Relaxed structures: Ca4PdIn

Films of Ca4PdIn with (001) faces were cut to different thicknesses. Each has the bulk's composition, and bare surfaces. Indices refer to the conventional cell of the ordered crystal (C2/c). The in-plane lattice was held at the bulk's, and all atoms relaxed.

Ca4PdIn (C2/c), relaxed in PBEsol:
{"group": "C2/c", "cell": {"a": 9.105, "b": 13.813, "c": 5.965, "beta": 110.15}, "sites": [["Ca", "8f", 0.1156, 0.1715, 0.5622], ["Ca", "8f", 0.2072, 0.4271, 0.8515], ["In", "4e", 0, 0.3691, 0.25], ["Pd", "4e", 0, 0.0008, 0.75]]}

The (001) surface of Ca4PdIn (C2/c), 5.6 Å film, relaxed in r2SCAN:
12
Lattice="8.3819 -0.0102 0 -3.3133 7.6992 0 0 0 17.9025" pbc="T T F"
Ca 3.818 5.826 6.593
Ca -1.018 5.522 7.291
Ca 1.704 2.665 7.545
Pd -2.723 7.693 7.906
Ca 6.393 1.409 7.974
In 4.492 3.709 8.925
In 1.72 5.716 8.977
Ca 3.133 0.316 9.929
Pd 0.554 1.741 9.997
Ca 4.509 6.76 10.358
Ca -1.151 3.913 10.612
Ca 2.394 3.599 11.309

The (001) surface of Ca4PdIn (C2/c), 5.6 Å film, relaxed in PBEsol:
12
Lattice="8.272 0 0 -3.2607 7.6022 0 0 0 17.9025" pbc="T T F"
Ca 3.729 5.811 6.604
Ca -1.015 5.401 7.281
Ca 1.732 2.588 7.499
Pd -2.681 7.551 7.948
Ca 6.34 1.441 8.025
In 4.458 3.753 8.91
In 1.684 5.565 8.993
Ca 3.063 0.275 9.877
Pd 0.551 1.767 9.955
Ca 4.411 6.73 10.403
Ca -1.115 3.917 10.621
Ca 2.413 3.507 11.299

The (001) surface of Ca4PdIn (C2/c), 8.4 Å film, relaxed in r2SCAN:
18
Lattice="8.3819 -0.0102 0 -3.3133 7.6992 0 0 0 20.7023" pbc="T T F"
Ca -2.017 5.357 6.39
Ca 2.884 6.245 7.026
Pd 0.248 0.129 7.738
In 4.253 3.342 7.747
Ca 0.961 3.135 7.875
Ca 3.03 0.218 8.445
Ca 6.397 1.392 9.286
Ca 5.183 5.989 9.836
Pd 0.807 1.335 10.351
In 1.814 6.186 10.351
Ca 3.324 3.168 10.866
Ca -0.355 3.874 11.417
Ca -0.603 7.431 12.258
Ca 7.596 0.474 12.827
Pd 1.695 2.325 12.964
In 5.389 5.066 12.955
Ca 2.182 5.18 13.676
Ca 4.379 2.335 14.312

The (001) surface of Ca4PdIn (C2/c), 8.4 Å film, relaxed in PBEsol:
18
Lattice="8.272 0 0 -3.2607 7.6022 0 0 0 20.7023" pbc="T T F"
Ca -1.977 5.348 6.422
Ca 2.86 6.214 7.052
Pd 0.248 0.15 7.762
In 4.206 3.338 7.769
Ca 0.945 3.116 7.913
Ca 3.005 0.231 8.481
Ca 6.326 1.386 9.305
Ca 5.155 5.916 9.834
Pd 0.822 1.304 10.351
In 1.836 6.088 10.351
Ca 3.303 3.107 10.868
Ca -0.344 3.815 11.398
Ca -0.592 7.323 12.222
Ca 7.477 0.476 12.789
Pd 1.656 2.287 12.94
In 5.299 4.994 12.934
Ca 2.124 5.098 13.65
Ca 4.274 2.282 14.28

The (001) surface of Ca4PdIn (C2/c), 11.2 Å film, relaxed in r2SCAN:
24
Lattice="8.3819 -0.0102 0 -3.3133 7.6992 0 0 0 23.502" pbc="T T F"
Ca -2.047 5.196 6.45
Ca 2.816 6.095 7.082
Ca 0.973 2.842 7.621
In 4.173 3.217 7.782
Pd -3.081 7.648 7.759
Ca 3.018 0.067 8.511
Ca 6.388 1.351 9.155
Ca 5.102 5.847 9.893
Pd 0.815 1.243 10.283
In 1.845 6.248 10.419
Ca 3.212 3.029 10.892
Ca -0.287 3.853 11.199
Ca -0.739 7.317 12.303
Ca 7.458 0.431 12.61
In 5.511 4.912 13.083
Pd 1.473 2.228 13.219
Ca 2.254 5.313 13.609
Ca 4.281 2.109 14.347
Ca -0.73 3.403 14.991
In 6.497 0.244 15.72
Pd 2.055 3.522 15.743
Ca 1.315 0.629 15.881
Ca 4.54 5.065 16.42
Ca 1.021 5.974 17.052

The (001) surface of Ca4PdIn (C2/c), 11.2 Å film, relaxed in PBEsol:
24
Lattice="8.272 0 0 -3.2607 7.6022 0 0 0 23.502" pbc="T T F"
Ca -1.979 5.267 6.47
Ca 2.845 6.155 7.045
Pd 0.245 0.065 7.796
In 4.157 3.298 7.837
Ca 0.949 3.031 7.863
Ca 2.998 0.176 8.489
Ca 6.303 1.357 9.213
Ca 5.113 5.824 9.883
Pd 0.824 1.257 10.332
In 1.826 6.055 10.297
Ca 3.21 3.042 10.928
Ca -0.342 3.773 11.323
Ca -0.656 7.261 12.179
Ca 7.324 0.39 12.574
Pd 1.438 2.174 13.17
In 5.447 4.979 13.205
Ca 2.161 5.21 13.619
Ca 4.231 2.075 14.289
Ca -0.736 3.256 15.013
Ca 1.313 0.401 15.639
In 6.377 0.134 15.665
Pd 2.017 3.367 15.706
Ca 4.428 4.879 16.457
Ca 0.98 5.767 17.032
